Relaxed structures: BrCl

In BrCl, a fraction x of the Cl atoms was replaced by I. Every composition used one cell of 8 atoms with 4 of these sites, and the atoms and the lattice relaxed.

BrCl (Cmcm), relaxed in r2SCAN+D3(BJ) (VASP):
{"group": "Cmcm", "cell": {"a": 6.458, "b": 4.61, "c": 7.7}, "sites": [["Br", "4a", 0, 0, 0], ["Cl", "4c", 0, 0.3092, 0.25]]}

BrCl (Cmcm), relaxed in rev-vdW-DF2 (VASP):
{"group": "Cmcm", "cell": {"a": 6.458, "b": 4.496, "c": 7.797}, "sites": [["Br", "4a", 0, 0, 0], ["Cl", "4c", 0, 0.319, 0.25]]}

BrCl (Cmcm), relaxed in vdW-DF (SIESTA):
{"group": "Cmcm", "cell": {"a": 6.893, "b": 4.826, "c": 8.011}, "sites": [["Br", "4a", 0, 0, 0], ["Cl", "4c", 0, 0.3061, 0.25]]}

Br4ICl3 (Imm2), relaxed in r2SCAN+D3(BJ) (VASP):
{"group": "Imm2", "cell": {"a": 6.617, "b": 15.889, "c": 4.675}, "sites": [["Br", "4d", 0, 0.1238, 0.9876], ["Br", "4d", 0, 0.3718, 0.0078], ["Cl", "2a", 0, 0, 0.306], ["Cl", "4d", 0, 0.2394, 0.6782], ["I", "2b", 0, 0.5, 0.3469]]}

Br4ICl3 (Imm2), relaxed in rev-vdW-DF2 (VASP):
{"group": "Imm2", "cell": {"a": 6.619, "b": 16.117, "c": 4.527}, "sites": [["Br", "4d", 0, 0.1234, 0.0127], ["Br", "4d", 0, 0.3711, 0.9935], ["Cl", "2a", 0, 0, 0.6855], ["Cl", "4d", 0, 0.2401, 0.3318], ["I", "2b", 0, 0.5, 0.6386]]}

Br2ICl (C2/m), relaxed in r2SCAN+D3(BJ) (VASP):
{"group": "C2/m", "cell": {"a": 17.176, "b": 6.736, "c": 4.695, "beta": 105.21}, "sites": [["Br", "2a", 0, 0, 0], ["Br", "2d", 0, 0.5, 0.5], ["Br", "4i", 0.2451, 0, 0.2267], ["Cl", "4i", 0.1142, 0, 0.4242], ["I", "4i", 0.1307, 0.5, 0.9829]]}

Br2ICl (C2/m), relaxed in rev-vdW-DF2 (VASP):
{"group": "C2/m", "cell": {"a": 17.37, "b": 6.738, "c": 4.522, "beta": 104.43}, "sites": [["Br", "2a", 0, 0, 0], ["Br", "2d", 0, 0.5, 0.5], ["Br", "4i", 0.2439, 0, 0.2249], ["Cl", "4i", 0.1146, 0, 0.4346], ["I", "4i", 0.1308, 0.5, 0.9979]]}

Br2ICl (C2/m), relaxed in vdW-DF (SIESTA):
{"group": "C2/m", "cell": {"a": 17.792, "b": 7.227, "c": 4.941, "beta": 105.5}, "sites": [["Br", "2a", 0, 0, 0], ["Br", "2d", 0, 0.5, 0.5], ["Br", "4i", 0.2423, 0, 0.2315], ["Cl", "4i", 0.1137, 0, 0.4232], ["I", "4i", 0.1322, 0.5, 0.9777]]}

Br4I3Cl (Imm2), relaxed in r2SCAN+D3(BJ) (VASP):
{"group": "Imm2", "cell": {"a": 6.926, "b": 16.71, "c": 4.854}, "sites": [["Br", "4d", 0, 0.1204, 0.993], ["Br", "4d", 0, 0.3738, 0.0118], ["Cl", "2a", 0, 0, 0.3177], ["I", "2b", 0, 0.5, 0.3604], ["I", "4d", 0, 0.2428, 0.6562]]}

Br4I3Cl (Imm2), relaxed in rev-vdW-DF2 (VASP):
{"group": "Imm2", "cell": {"a": 6.89, "b": 17.133, "c": 4.617}, "sites": [["Br", "4d", 0, 0.1199, 0.9929], ["Br", "4d", 0, 0.373, 0.013], ["Cl", "2a", 0, 0, 0.3283], ["I", "2b", 0, 0.5, 0.3743], ["I", "4d", 0, 0.2428, 0.6428]]}

BrI (Cmcm), relaxed in r2SCAN+D3(BJ) (VASP):
{"group": "Cmcm", "cell": {"a": 7.015, "b": 4.983, "c": 8.524}, "sites": [["Br", "4a", 0, 0, 0], ["I", "4c", 0, 0.3472, 0.25]]}

BrI (Cmcm), relaxed in rev-vdW-DF2 (VASP) (doubtful: it relaxed to a cell whose proportions differ from the given one's by over 8%):
{"group": "Cmcm", "cell": {"a": 6.97, "b": 4.686, "c": 8.81}, "sites": [["Br", "4a", 0, 0, 0], ["I", "4c", 0, 0.3605, 0.25]]}

BrI (Cmcm), relaxed in vdW-DF (SIESTA):
{"group": "Cmcm", "cell": {"a": 7.482, "b": 5.161, "c": 8.943}, "sites": [["Br", "4a", 0, 0, 0], ["I", "4c", 0, 0.3441, 0.25]]}
